Relaxed structures: Ag3SbS3

One point defect at a time was put into Ag3SbS3: Sb vacancy; Ag-on-Sb antisite. The perfect cell has 28 atoms. Its lattice was held, and the atoms relaxed.

A neutral Sb vacancy in Ag3SbS3 (R3c), 28-atom cell, spin-polarized, relaxed in PBEsol (VASP):
{"group": "R3", "cell": {"a": 10.639, "c": 18.231}, "sites": [["Ag", "9b", 0.0165, 0.728, 0.6581], ["Ag", "9b", 0.0211, 0.2799, 0.3886], ["Ag", "9b", 0.0313, 0.4039, 0.5642], ["Ag", "9b", 0.0652, 0.6816, 0.8416], ["S", "9b", 0.2081, 0.7524, 0.9721], ["S", "9b", 0.2081, 0.4352, 0.7318], ["S", "9b", 0.2092, 0.4369, 0.2308], ["S", "9b", 0.214, 0.4322, 0.4746], ["Sb", "3a", 0, 0, 0.4912], ["Sb", "3a", 0, 0, 0.7376], ["Sb", "3a", 0, 0, 0.9935]]}

A neutral Ag-on-Sb antisite in Ag3SbS3 (R3c), 28-atom cell, relaxed in PBEsol (VASP):
{"group": "R3", "cell": {"a": 10.639, "c": 18.231}, "sites": [["Ag", "3a", 0, 0, 0.2373], ["Ag", "9b", 0.0195, 0.2733, 0.8978], ["Ag", "9b", 0.0227, 0.7323, 0.661], ["Ag", "9b", 0.0234, 0.7643, 0.1621], ["Ag", "9b", 0.038, 0.2809, 0.3926], ["S", "9b", 0.1982, 0.7656, 0.4748], ["S", "9b", 0.2015, 0.44, 0.7342], ["S", "9b", 0.2044, 0.776, 0.972], ["S", "9b", 0.2103, 0.4371, 0.2348], ["Sb", "3a", 0, 0, 0.494], ["Sb", "3a", 0, 0, 0.7377], ["Sb", "3a", 0, 0, 0.9917]]}
